Relaxed structures: PdCu3

Films of PdCu3 with (311) faces were cut to different thicknesses. Each has the bulk's composition, and bare surfaces. The in-plane lattice was held at the bulk's, and all atoms relaxed.

The (311) surface of PdCu3 (Pm-3m), 4.4 Å film, relaxed in r2SCAN:
16
Lattice="5.193 0 0 -2.5965 8.6117 0 0 0 16.305" pbc="T T F"
Pd 0 6.263 6.51
Cu 2.597 6.431 6.631
Cu 1.283 1.938 6.759
Cu 3.91 1.938 6.759
Pd 2.597 4.023 7.391
Cu 0 3.932 7.52
Cu -1.283 8.233 7.602
Cu 1.283 8.233 7.602
Cu -1.283 5.859 8.703
Cu 1.283 5.859 8.703
Cu 2.597 1.548 8.785
Pd 0 1.458 8.914
Cu 1.314 3.542 9.546
Cu 3.879 3.542 9.546
Cu 2.597 7.661 9.674
Pd 0 7.829 9.795

The (311) surface of PdCu3 (Pm-3m), 4.4 Å film, relaxed in PBEsol:
16
Lattice="5.1671 0 0 -2.5836 8.5687 0 0 0 16.305" pbc="T T F"
Pd 0 6.221 6.529
Cu 2.584 6.392 6.634
Cu 1.278 1.931 6.75
Cu 3.889 1.931 6.75
Pd 2.584 4.001 7.405
Cu 0 3.904 7.532
Cu -1.277 8.193 7.596
Cu 1.277 8.193 7.596
Cu -1.277 5.829 8.709
Cu 1.277 5.829 8.709
Cu 2.584 1.549 8.773
Pd 0 1.451 8.9
Cu 1.306 3.522 9.555
Cu 3.861 3.522 9.555
Cu 2.584 7.629 9.671
Pd 0 7.8 9.776

The (311) surface of PdCu3 (Pm-3m), 5.5 Å film, relaxed in r2SCAN:
20
Lattice="5.193 0 0 -2.5965 8.6117 0 0 0 17.4067" pbc="T T F"
Pd 0 6.25 6.539
Cu 1.316 1.93 6.606
Cu 3.877 1.93 6.606
Cu 2.597 6.397 6.66
Pd 2.597 3.958 7.462
Cu 0 3.912 7.574
Cu -1.278 8.224 7.625
Cu 1.278 8.224 7.625
Pd 0 1.566 8.703
Cu 2.597 1.566 8.703
Cu -1.298 5.872 8.703
Cu 1.298 5.872 8.703
Cu 1.318 3.52 9.782
Cu 3.875 3.52 9.782
Cu 2.597 7.831 9.833
Pd 0 7.785 9.945
Cu 0 5.346 10.747
Cu 1.316 1.201 10.801
Cu 3.877 1.201 10.801
Pd 2.597 5.494 10.867

The (311) surface of PdCu3 (Pm-3m), 5.5 Å film, relaxed in PBEsol:
20
Lattice="5.1671 0 0 -2.5836 8.5687 0 0 0 17.4067" pbc="T T F"
Cu 1.308 1.922 6.612
Cu 3.859 1.922 6.612
Pd 0 6.215 6.551
Cu 2.584 6.362 6.66
Pd 2.584 3.94 7.471
Cu 0 3.891 7.582
Cu -1.272 8.183 7.628
Cu 1.272 8.183 7.628
Pd 0 1.558 8.703
Cu 2.584 1.558 8.703
Cu -1.292 5.842 8.703
Cu 1.292 5.842 8.703
Cu 1.312 3.502 9.779
Cu 3.855 3.502 9.779
Cu 2.584 7.794 9.825
Pd 0 7.745 9.935
Cu 0 5.323 10.747
Cu 1.308 1.194 10.795
Cu 3.859 1.194 10.795
Pd 2.584 5.47 10.856

The (311) surface of PdCu3 (Pm-3m), 6.6 Å film, relaxed in r2SCAN:
24
Lattice="5.193 0 0 -2.5965 8.6117 0 0 0 18.5084" pbc="T T F"
Cu 1.303 1.943 6.617
Cu 3.89 1.943 6.617
Pd 0 6.243 6.569
Cu 2.597 6.364 6.664
Pd 2.597 3.951 7.502
Cu 0 3.903 7.598
Cu -1.302 8.233 7.554
Cu 1.302 8.233 7.554
Pd 0 1.533 8.729
Cu 2.597 1.583 8.706
Cu -1.304 5.854 8.735
Cu 1.304 5.854 8.735
Cu 1.304 3.541 9.773
Cu 3.889 3.541 9.773
Cu 2.597 7.811 9.802
Pd 0 7.862 9.779
Cu 0 5.492 10.911
Cu 1.302 1.161 10.955
Cu 3.891 1.161 10.955
Pd 2.597 5.444 11.006
Cu 2.597 3.031 11.845
Pd 0 3.151 11.939
Cu -1.303 7.451 11.892
Cu 1.303 7.451 11.892

The (311) surface of PdCu3 (Pm-3m), 6.6 Å film, relaxed in PBEsol:
24
Lattice="5.1671 0 0 -2.5836 8.5687 0 0 0 18.5084" pbc="T T F"
Cu 1.296 1.936 6.628
Cu 3.871 1.936 6.628
Pd 0 6.207 6.587
Cu 2.584 6.331 6.667
Pd 2.584 3.936 7.508
Cu 0 3.88 7.607
Cu -1.294 8.193 7.559
Cu 1.294 8.193 7.559
Pd 0 1.523 8.735
Cu 2.584 1.579 8.711
Cu -1.299 5.826 8.74
Cu 1.299 5.826 8.74
Cu 1.299 3.522 9.769
Cu 3.868 3.522 9.769
Pd 0 7.825 9.774
Cu 2.584 7.769 9.798
Cu 1.294 1.155 10.949
Cu 3.873 1.155 10.949
Cu 0 5.467 10.901
Pd 2.584 5.412 11
Cu 2.584 3.016 11.842
Pd 0 3.141 11.922
Cu -1.296 7.411 11.881
Cu 1.296 7.411 11.881
